Ta3N2S (P63/mmc)

This crystal was modelled from Ta3B2S (P63/mmc) by replacing B by N.

Method
The geometry is from PBEsol (our DFT code, 420 eV cutoff) under symmetry constraints. Single-point runs followed with the hybrid HSE06 (our DFT code). Values from the machine-learned potential MACE-MPA-0 follow a separate relaxation.

Computing times, on virtual CPUs of a shared AMD EPYC server
Method | k-points | One run
PBEsol (our DFT code) | 10×10×2 | 18 s on 1 CPU
r2SCAN (our DFT code) | 10×10×2 | 32 s on 1 CPU
MS1 (VASP) | 10×10×2 | not given
HSE06 (our DFT code) | 10×10×2 | 49 s on 4 CPUs
MACE-MPA-0 | n/a | under 1 s on 1 CPU
One run is the wall time to compute the 12-atom cell from scratch, at fixed geometry with those k-points, plus any analysis of its bands, orbitals and charges, which differs between methods.

A machine-learned potential finds that this structure, once disturbed, distorts and gains at least 20 meV per atom. PBEsol: This metal's shear constants change too much with the k-mesh or smearing to give. The formation energy's elemental references include the S8 molecule. HSE06 tends to make a metal's bands too wide and its moments too large, so a GGA is often nearer to measurement. The density of states is a broadened average over interpolated bands, and can be 20% or more from the value at the Fermi level itself.

Properties
Property | Method and value
Formation energy (eV/atom) | PBEsol gives −0.921, MACE-MPA-0 gives −1.007
Volume per atom (Å³) | PBEsol gives 11.97, MACE-MPA-0 gives 12.17
Bulk modulus (GPa) | PBEsol gives 268, MACE-MPA-0 gives 316
Density of states within 0.4 eV of E_F (states/eV per atom) | PBEsol gives 0.51, HSE06 gives 0.43

It has no band gap in PBEsol, and the states at the Fermi level are mainly Ta d. It has none in HSE06 either. MS1 in the program VASP disagrees on the formation energy, giving −0.611 eV/atom.

Stability
At 0 K, MACE-MPA-0 finds it unstable, with imaginary vibration in a supercell of 48 atoms (down to 110i cm⁻¹).

Structure
data_Ta3N2S
_symmetry_space_group_name_H-M 'P63/mmc'
_symmetry_Int_Tables_number 194
_cell_length_a 3.113
_cell_length_b 3.113
_cell_length_c 17.124
_cell_angle_alpha 90
_cell_angle_beta 90
_cell_angle_gamma 120
loop_
_atom_site_label
_atom_site_fract_x
_atom_site_fract_y
_atom_site_fract_z
N1 0.6667 0.3333 0.0718
S1 0 0 0.25
Ta1 0 0 0
Ta2 0.3333 0.6667 0.1458